Computed properties of CoFePt2Ni4 (Pmmm)

This crystal was modelled from MnFePt2Ni4 (Pmmm; itself made from Ni3Fe by substitution) by replacing Mn by Co.

How was it computed?
The geometry is from LDA (VASP, 500 eV cutoff) under symmetry constraints. Values from the machine-learned potential PET-OMat-S follow a separate relaxation.

Computing times, on virtual CPUs of a shared server
Method | k-points | One run
LDA (VASP) | 10×11×5 | 3.6 min on 6 CPUs
PET-OMat-S | n/a | under 1 s on 1 CPU
One run is the wall time to compute the 8-atom cell from scratch, at fixed geometry with those k-points, plus any analysis of its bands, orbitals and charges, which differs between methods.

The density of states is a broadened average over interpolated bands, and can be 20% or more from the value at the Fermi level itself. Bulk CoFePt2Ni4 was computed with parallel spins. At its relaxed geometry under LDA, one antiparallel start ends about 15 meV per magnetic atom higher, and no other order was tried.

What does the calculation predict?
Property | LDA | PET-OMat-S
Formation energy (eV/atom) | −0.070 | −0.115
Spin moment per atom (μB) | 0.95 | n/a
Volume per atom (Å³) | 11.48 | 12.28
Bulk modulus (GPa) | n/a | 162
Density of states at E_F (states/eV per atom) | 1.36 | n/a

It has no band gap in LDA, and the states at the Fermi level are mainly Ni d and Co d.

What is known of its stability?
At 0 K, PET-OMat-S finds no imaginary vibration in a supercell of 32 atoms.

Where are the atoms?
The crystal is orthorhombic (Pmmm). Its primitive cell in JSON:
{"lattice_angstrom": [[3.5809, 0.0, 0.0], [0.0, 3.5817, 0.0], [0.0, 0.0, 7.1635]], "species": ["Co", "Fe", "Ni", "Ni", "Ni", "Ni", "Pt", "Pt"], "fractional": [[0.0, 0.0, 0.5], [0.0, 0.0, 0.0], [0.0, 0.5, 0.7493], [0.5, 0.5, 0.0], [0.0, 0.5, 0.2507], [0.5, 0.5, 0.5], [0.5, 0.0, 0.749], [0.5, 0.0, 0.251]]}